Relaxed structures: Rh7In

In Rh7In, one In atom in 4 was replaced by Ag or Cd. All runs used one cell of 32 atoms, in which the atoms and the lattice relaxed.

Rh7In (Fm-3m), relaxed in HISS:
{"group": "Fm-3m", "cell": {"a": 7.648}, "sites": [["In", "4b", 0, 0, 0.5], ["Rh", "4a", 0, 0, 0], ["Rh", "24d", 0, 0.25, 0.25]]}

Ag substituting for In in Rh7In (Fm-3m), 1 in 4, relaxed in r2SCAN:
{"group": "Pm-3m", "cell": {"a": 7.702}, "sites": [["Ag", "1b", 0.5, 0.5, 0.5], ["In", "3d", 0, 0, 0.5], ["Rh", "1a", 0, 0, 0], ["Rh", "3c", 0, 0.5, 0.5], ["Rh", "12i", 0, 0.2502, 0.2502], ["Rh", "12j", 0.2507, 0.2507, 0.5]]}

Ag substituting for In in Rh7In (Fm-3m), 1 in 4, relaxed in PBEsol:
{"group": "Pm-3m", "cell": {"a": 7.661}, "sites": [["Ag", "1b", 0.5, 0.5, 0.5], ["In", "3d", 0, 0, 0.5], ["Rh", "1a", 0, 0, 0], ["Rh", "3c", 0, 0.5, 0.5], ["Rh", "12i", 0, 0.2502, 0.2502], ["Rh", "12j", 0.251, 0.251, 0.5]]}

Ag substituting for In in Rh7In (Fm-3m), 1 in 4, relaxed in HSE06:
{"group": "Pm-3m", "cell": {"a": 7.664}, "sites": [["Ag", "1b", 0.5, 0.5, 0.5], ["In", "3d", 0, 0, 0.5], ["Rh", "1a", 0, 0, 0], ["Rh", "3c", 0, 0.5, 0.5], ["Rh", "12i", 0, 0.2503, 0.2503], ["Rh", "12j", 0.2503, 0.2503, 0.5]]}

Ag substituting for In in Rh7In (Fm-3m), 1 in 4, relaxed in HISS:
{"group": "Pm-3m", "cell": {"a": 7.639}, "sites": [["Ag", "1b", 0.5, 0.5, 0.5], ["In", "3d", 0, 0, 0.5], ["Rh", "1a", 0, 0, 0], ["Rh", "3c", 0, 0.5, 0.5], ["Rh", "12i", 0, 0.2503, 0.2503], ["Rh", "12j", 0.2501, 0.2501, 0.5]]}

Cd substituting for In in Rh7In (Fm-3m), 1 in 4, relaxed in r2SCAN:
{"group": "Pm-3m", "cell": {"a": 7.71}, "sites": [["Cd", "1b", 0.5, 0.5, 0.5], ["In", "3d", 0, 0, 0.5], ["Rh", "1a", 0, 0, 0], ["Rh", "3c", 0, 0.5, 0.5], ["Rh", "12i", 0, 0.2501, 0.2501], ["Rh", "12j", 0.2498, 0.2498, 0.5]]}

Cd substituting for In in Rh7In (Fm-3m), 1 in 4, relaxed in PBEsol:
{"group": "Pm-3m", "cell": {"a": 7.669}, "sites": [["Cd", "1b", 0.5, 0.5, 0.5], ["In", "3d", 0, 0, 0.5], ["Rh", "1a", 0, 0, 0], ["Rh", "3c", 0, 0.5, 0.5], ["Rh", "12i", 0, 0.2501, 0.2501], ["Rh", "12j", 0.25, 0.25, 0.5]]}

Cd substituting for In in Rh7In (Fm-3m), 1 in 4, relaxed in HSE06:
{"group": "Pm-3m", "cell": {"a": 7.672}, "sites": [["Cd", "1b", 0.5, 0.5, 0.5], ["In", "3d", 0, 0, 0.5], ["Rh", "1a", 0, 0, 0], ["Rh", "3c", 0, 0.5, 0.5], ["Rh", "12i", 0, 0.2501, 0.2501], ["Rh", "12j", 0.2497, 0.2497, 0.5]]}

Cd substituting for In in Rh7In (Fm-3m), 1 in 4, relaxed in HISS:
{"group": "Pm-3m", "cell": {"a": 7.646}, "sites": [["Cd", "1b", 0.5, 0.5, 0.5], ["In", "3d", 0, 0, 0.5], ["Rh", "1a", 0, 0, 0], ["Rh", "3c", 0, 0.5, 0.5], ["Rh", "12i", 0, 0.2501, 0.2501], ["Rh", "12j", 0.2496, 0.2496, 0.5]]}
